Relaxed structures: Pd4Au4Bi

The outermost plane of Au on both faces of a (100) film of Pd4Au4Bi was replaced by Li, Cu or Cd. The film has 18 atoms in its cell. They relaxed, at the in-plane lattice that an earlier step gave it.

A (100) film of Pd4Au4Bi, about 9 Å thick (on the ordered crystal's own axes), relaxed in PBEsol:
18
Lattice="3.967 0 0 0 8.6991 0 0 0 20.2878" pbc="T T F"
Au 0 0 6.649
Pd 0 2.786 6.659
Pd 0 5.914 6.659
Bi 1.984 4.35 7.735
Au 1.984 1.393 8.026
Au 1.984 7.306 8.026
Pd 0 2.878 9.423
Pd 0 5.821 9.423
Au 0 0 9.548
Au 1.984 4.35 10.74
Pd 1.984 1.472 10.865
Pd 1.984 7.227 10.865
Au 0 2.957 12.262
Au 0 5.742 12.262
Bi 0 0 12.553
Pd 1.984 1.564 13.629
Au 1.984 4.35 13.639
Pd 1.984 7.135 13.629

A (100) film of Pd4Au4Bi, about 9 Å thick (on the ordered crystal's own axes), relaxed in r2SCAN:
18
Lattice="3.967 0 0 0 8.6991 0 0 0 20.2878" pbc="T T F"
Au 0 0 6.552
Pd 0 2.798 6.575
Pd 0 5.901 6.575
Bi 1.984 4.35 7.687
Au 1.984 1.393 7.979
Au 1.984 7.306 7.979
Pd 0 2.885 9.4
Pd 0 5.814 9.4
Au 0 0 9.526
Au 1.984 4.35 10.761
Pd 1.984 1.464 10.888
Pd 1.984 7.235 10.888
Au 0 2.956 12.309
Au 0 5.743 12.309
Bi 0 0 12.601
Pd 1.984 1.551 13.713
Au 1.984 4.35 13.736
Pd 1.984 7.148 13.713

A (100) film of Pd4Au4Bi, about 9 Å thick (on the ordered crystal's own axes), with Li for the outermost Au, relaxed in PBEsol:
18
Lattice="3.967 0 0 0 8.6991 0 0 0 19.9907" pbc="T T F"
Li 0 0 6.454
Pd 0 2.86 6.596
Pd 0 5.839 6.596
Au 1.984 1.376 7.769
Bi 1.984 4.35 7.765
Au 1.984 7.323 7.769
Au 0 0 9.197
Pd 0 2.902 9.36
Pd 0 5.797 9.36
Pd 1.984 1.447 10.63
Pd 1.984 7.252 10.63
Au 1.984 4.35 10.794
Bi 0 0 12.225
Au 0 2.974 12.222
Au 0 5.725 12.222
Pd 1.984 1.49 13.394
Pd 1.984 7.209 13.394
Li 1.984 4.35 13.536

A (100) film of Pd4Au4Bi, about 9 Å thick (on the ordered crystal's own axes), with Li for the outermost Au, relaxed in r2SCAN:
18
Lattice="3.967 0 0 0 8.6991 0 0 0 19.9907" pbc="T T F"
Li 0 0 6.39
Pd 0 2.868 6.518
Pd 0 5.831 6.518
Au 1.984 1.372 7.699
Bi 1.984 4.35 7.731
Au 1.984 7.327 7.699
Au 0 0 9.172
Pd 0 2.908 9.346
Pd 0 5.791 9.346
Pd 1.984 1.442 10.645
Pd 1.984 7.257 10.645
Au 1.984 4.35 10.819
Bi 0 0 12.259
Au 0 2.977 12.292
Au 0 5.722 12.292
Pd 1.984 1.481 13.473
Pd 1.984 7.218 13.473
Li 1.984 4.35 13.6

A (100) film of Pd4Au4Bi, about 9 Å thick (on the ordered crystal's own axes), with Cu for the outermost Au, relaxed in PBEsol:
18
Lattice="3.967 0 0 0 8.6991 0 0 0 19.9907" pbc="T T F"
Pd 0 2.725 6.537
Pd 0 5.974 6.537
Cu 0 0 6.821
Bi 1.984 4.35 7.575
Au 1.984 1.367 7.852
Au 1.984 7.332 7.852
Pd 0 2.872 9.276
Pd 0 5.827 9.276
Au 0 0 9.419
Au 1.984 4.35 10.572
Pd 1.984 1.478 10.715
Pd 1.984 7.222 10.715
Au 0 2.983 12.139
Au 0 5.716 12.139
Bi 0 0 12.416
Cu 1.984 4.35 13.169
Pd 1.984 1.624 13.454
Pd 1.984 7.075 13.454

A (100) film of Pd4Au4Bi, about 9 Å thick (on the ordered crystal's own axes), with Cu for the outermost Au, relaxed in r2SCAN:
18
Lattice="3.967 0 0 0 8.6991 0 0 0 19.9907" pbc="T T F"
Pd 0 2.733 6.446
Pd 0 5.966 6.446
Cu 0 0 6.771
Bi 1.984 4.35 7.516
Au 1.984 1.371 7.799
Au 1.984 7.328 7.799
Pd 0 2.879 9.249
Pd 0 5.82 9.249
Au 0 0 9.401
Au 1.984 4.35 10.59
Pd 1.984 1.47 10.742
Pd 1.984 7.229 10.742
Au 0 2.978 12.192
Au 0 5.721 12.192
Bi 0 0 12.475
Cu 1.984 4.35 13.22
Pd 1.984 1.617 13.545
Pd 1.984 7.082 13.545

A (100) film of Pd4Au4Bi, about 9 Å thick (on the ordered crystal's own axes), with Cd for the outermost Au, relaxed in PBEsol:
18
Lattice="3.967 0 0 0 8.6991 0 0 0 19.9907" pbc="T T F"
Cd 0 0 6.354
Pd 0 2.782 6.508
Pd 0 5.917 6.508
Bi 1.984 4.35 7.565
Au 1.984 1.385 7.861
Au 1.984 7.314 7.861
Pd 0 2.896 9.295
Pd 0 5.803 9.295
Au 0 0 9.36
Au 1.984 4.35 10.631
Pd 1.984 1.453 10.695
Pd 1.984 7.246 10.695
Au 0 2.965 12.13
Au 0 5.734 12.13
Bi 0 0 12.425
Pd 1.984 1.568 13.483
Pd 1.984 7.131 13.483
Cd 1.984 4.35 13.637

A (100) film of Pd4Au4Bi, about 9 Å thick (on the ordered crystal's own axes), with Cd for the outermost Au, relaxed in r2SCAN:
18
Lattice="3.967 0 0 0 8.6991 0 0 0 19.9907" pbc="T T F"
Cd 0 0 6.263
Pd 0 2.782 6.424
Pd 0 5.917 6.424
Bi 1.984 4.35 7.499
Au 1.984 1.385 7.813
Au 1.984 7.314 7.813
Au 0 0 9.338
Pd 0 2.907 9.279
Pd 0 5.793 9.279
Pd 1.984 1.443 10.712
Au 1.984 4.35 10.652
Pd 1.984 7.256 10.712
Au 0 2.964 12.178
Au 0 5.735 12.178
Bi 0 0 12.492
Pd 1.984 1.568 13.567
Pd 1.984 7.131 13.567
Cd 1.984 4.35 13.727
